Relaxed structures: Co6BGe2

In Co6BGe2, one Ge atom in 6 was replaced by Si, Zn or Ga. All runs used one cell of 27 atoms, in which the atoms and the lattice relaxed.

Si substituting for Ge in Co6BGe2 (P-62m), 1 in 6, spin-polarized, relaxed in r2SCAN:
{"group": "P-6", "cell": {"a": 6.305, "c": 8.264}, "sites": [["B", "1f", "2/3", "1/3", 0.5], ["B", "2i", "2/3", "1/3", 0.1654], ["Co", "3j", 0.4223, 0.0911, 0], ["Co", "3k", 0.0504, 0.7178, 0.5], ["Co", "6l", 0.0501, 0.7222, 0.1627], ["Co", "6l", 0.4275, 0.0932, 0.3326], ["Ge", "1c", "1/3", "2/3", 0], ["Ge", "2g", 0, 0, 0.3313], ["Ge", "2h", "1/3", "2/3", 0.331], ["Si", "1a", 0, 0, 0]]}

Si substituting for Ge in Co6BGe2 (P-62m), 1 in 6, spin-polarized, relaxed in PBEsol:
{"group": "P-6", "cell": {"a": 6.302, "c": 8.062}, "sites": [["B", "1f", "2/3", "1/3", 0.5], ["B", "2i", "2/3", "1/3", 0.1653], ["Co", "3j", 0.4231, 0.092, 0], ["Co", "3k", 0.0493, 0.7169, 0.5], ["Co", "6l", 0.049, 0.7201, 0.1628], ["Co", "6l", 0.4278, 0.0938, 0.3328], ["Ge", "1c", "1/3", "2/3", 0], ["Ge", "2g", 0, 0, 0.3312], ["Ge", "2h", "1/3", "2/3", 0.3321], ["Si", "1a", 0, 0, 0]]}

Zn substituting for Ge in Co6BGe2 (P-62m), 1 in 6, spin-polarized, relaxed in r2SCAN:
{"group": "P-6", "cell": {"a": 6.315, "c": 8.41}, "sites": [["B", "1f", "2/3", "1/3", 0.5], ["B", "2i", "2/3", "1/3", 0.1717], ["Co", "3j", 0.43, 0.0967, 0], ["Co", "3k", 0.0487, 0.7219, 0.5], ["Co", "6l", 0.0449, 0.7091, 0.1684], ["Co", "6l", 0.4268, 0.0925, 0.3387], ["Ge", "1c", "1/3", "2/3", 0], ["Ge", "2g", 0, 0, 0.3282], ["Ge", "2h", "1/3", "2/3", 0.3382], ["Zn", "1a", 0, 0, 0]]}

Zn substituting for Ge in Co6BGe2 (P-62m), 1 in 6, spin-polarized, relaxed in PBEsol:
{"group": "P-6", "cell": {"a": 6.337, "c": 8.036}, "sites": [["B", "1f", "2/3", "1/3", 0.5], ["B", "2i", "2/3", "1/3", 0.1682], ["Co", "3j", 0.4296, 0.0969, 0], ["Co", "3k", 0.0485, 0.7194, 0.5], ["Co", "6l", 0.0482, 0.7108, 0.1683], ["Co", "6l", 0.4267, 0.0932, 0.3337], ["Ge", "1c", "1/3", "2/3", 0], ["Ge", "2g", 0, 0, 0.3262], ["Ge", "2h", "1/3", "2/3", 0.3357], ["Zn", "1a", 0, 0, 0]]}

Ga substituting for Ge in Co6BGe2 (P-62m), 1 in 6, spin-polarized, relaxed in r2SCAN:
{"group": "P-6", "cell": {"a": 6.324, "c": 8.326}, "sites": [["B", "1f", "2/3", "1/3", 0.5], ["B", "2i", "2/3", "1/3", 0.1683], ["Co", "3j", 0.4287, 0.0945, 0], ["Co", "3k", 0.0493, 0.7199, 0.5], ["Co", "6l", 0.0486, 0.7126, 0.1682], ["Co", "6l", 0.4268, 0.0931, 0.3349], ["Ga", "1a", 0, 0, 0], ["Ge", "1c", "1/3", "2/3", 0], ["Ge", "2g", 0, 0, 0.3295], ["Ge", "2h", "1/3", "2/3", 0.3362]]}

Ga substituting for Ge in Co6BGe2 (P-62m), 1 in 6, spin-polarized, relaxed in PBEsol:
{"group": "P-6", "cell": {"a": 6.33, "c": 8.067}, "sites": [["B", "1f", "2/3", "1/3", 0.5], ["B", "2i", "2/3", "1/3", 0.1674], ["Co", "3j", 0.4289, 0.0954, 0], ["Co", "3k", 0.0487, 0.7174, 0.5], ["Co", "6l", 0.0489, 0.7128, 0.168], ["Co", "6l", 0.4271, 0.0939, 0.3336], ["Ga", "1a", 0, 0, 0], ["Ge", "1c", "1/3", "2/3", 0], ["Ge", "2g", 0, 0, 0.33], ["Ge", "2h", "1/3", "2/3", 0.3348]]}
